Computed properties of Fe2CoNi2 (Imm2)

This crystal was derived from Fe2Ni3 (Immm; itself made from Ni by substitution) by replacing 33.3% of the Ni by Co in an ordered pattern.

How was it computed?
PBE: plane-wave DFT (VASP), gave the structure
MACE-MPA-0: machine-learned potential, relaxed for itself
r2SCAN: meta-GGA DFT (VASP), at the PBE geometry

Computing times, on virtual CPUs of a shared server
Method | k-points | One run
PBE (VASP) | 16×16×16 | 2.9 min on 16 CPUs
r2SCAN (VASP) | 16×16×16 | 13 min on 16 CPUs
MACE-MPA-0 | n/a | under 1 s on 1 CPU
One run is the wall time to compute the 5-atom cell from scratch, at fixed geometry with those k-points, plus any analysis of its bands, orbitals and charges, which differs between methods.

The density of states is a broadened average over interpolated bands, and can be 20% or more from the value at the Fermi level itself. Bulk Fe2CoNi2 was computed with parallel spins. At its relaxed geometry under PBE, one antiparallel start ends about 110 meV per magnetic atom higher, and no other order was tried.

Where are the atoms?
The crystal is orthorhombic (Imm2). Its primitive cell in extended XYZ format, in Å:
5
Lattice="-2.4889 0 0 0 3.5729 0 1.2444 -1.7865 -6.3195" pbc="T T T"
Fe -1.244 1.786 -5.033
Fe 0 0 -1.285
Co 0 0 -3.784
Ni -1.244 1.786 -2.533
Ni -1.244 1.786 -0.004

What does the calculation predict?
Property | Method and value
Formation energy (eV/atom) | PBE gives −0.025, MACE-MPA-0 gives −0.017
Spin moment per atom (μB) | PBE gives 1.63, r2SCAN gives 1.79
Volume per atom (Å³) | PBE gives 11.24, MACE-MPA-0 gives 11.35
Bulk modulus (GPa) | MACE-MPA-0 gives 174
Density of states within 0.4 eV of E_F (states/eV per atom) | PBE gives 0.97, r2SCAN gives 0.70

It has no band gap in PBE, and the states at the Fermi level are mainly Fe d, Ni d and Co d.

What is known of its stability?
At 0 K, MACE-MPA-0 finds no imaginary vibration in a supercell of 80 atoms.